Relaxed structures: HfWN

In HfWN, one N atom in 9 (site 2 of 2) was replaced by B, O or P. All runs used one cell of 27 atoms, in which the atoms and the lattice relaxed.

HfWN (P31m), relaxed in LDA (VASP):
{"group": "P31m", "cell": {"a": 5.236, "c": 4.937}, "sites": [["Hf", "3c", 0, 0.3329, 0.7534], ["N", "1a", 0, 0, 0.0241], ["N", "2b", "1/3", "2/3", 0.4836], ["W", "3c", 0, 0.6696, 0.2495]]}

B substituting for N (site 2 of 2) in HfWN (P31m), 1 in 9, relaxed in LDA (VASP):
{"group": "R3m", "cell": {"a": 9.133, "c": 14.774}, "sites": [["B", "3a", 0, 0, 0.0094], ["Hf", "9b", 0.2209, 0.4419, 0.5834], ["Hf", "9b", 0.221, 0.1105, 0.2509], ["Hf", "9b", 0.222, 0.111, 0.584], ["N", "3a", 0, 0, 0.3409], ["N", "3a", 0, 0, 0.6733], ["N", "18c", 0.0003, 0.3324, 0.8286], ["W", "9b", 0.1046, 0.5523, 0.7504], ["W", "9b", 0.1099, 0.2198, 0.7497], ["W", "9b", 0.1105, 0.2209, 0.4165]]}

O substituting for N (site 2 of 2) in HfWN (P31m), 1 in 9, relaxed in LDA (VASP):
{"group": "R3m", "cell": {"a": 9.053, "c": 14.887}, "sites": [["Hf", "9b", 0.2212, 0.4425, 0.5838], ["Hf", "9b", 0.2218, 0.1109, 0.5847], ["Hf", "9b", 0.222, 0.111, 0.2513], ["N", "3a", 0, 0, 0.3416], ["N", "3a", 0, 0, 0.6755], ["N", "18c", 0.0001, 0.3335, 0.8277], ["O", "3a", 0, 0, 0.0084], ["W", "9b", 0.1096, 0.5548, 0.75], ["W", "9b", 0.1099, 0.2198, 0.4166], ["W", "9b", 0.1103, 0.2206, 0.7496]]}

P substituting for N (site 2 of 2) in HfWN (P31m), 1 in 9, relaxed in LDA (VASP):
{"group": "R3m", "cell": {"a": 9.364, "c": 14.404}, "sites": [["Hf", "9b", 0.216, 0.108, 0.2374], ["Hf", "9b", 0.2211, 0.1105, 0.9227], ["Hf", "9b", 0.2214, 0.1107, 0.5854], ["N", "3a", 0, 0, 0.329], ["N", "3a", 0, 0, 0.6721], ["N", "18c", 0.0103, 0.3361, 0.4964], ["P", "3a", 0, 0, 0.0664], ["W", "9b", 0.0478, 0.5239, 0.7441], ["W", "9b", 0.1056, 0.2111, 0.7521], ["W", "9b", 0.1109, 0.2217, 0.4095]]}

P substituting for N (site 2 of 2) in HfWN (P31m), 1 in 9, relaxed in r2SCAN (VASP):
{"group": "R3m", "cell": {"a": 9.45, "c": 14.517}, "sites": [["Hf", "9b", 0.2168, 0.1084, 0.2378], ["Hf", "9b", 0.221, 0.1105, 0.9231], ["Hf", "9b", 0.2213, 0.1106, 0.5856], ["N", "3a", 0, 0, 0.328], ["N", "3a", 0, 0, 0.6723], ["N", "18c", 0.0107, 0.3368, 0.4967], ["P", "3a", 0, 0, 0.0683], ["W", "9b", 0.047, 0.5235, 0.744], ["W", "9b", 0.1055, 0.2111, 0.7513], ["W", "9b", 0.1111, 0.2222, 0.4086]]}
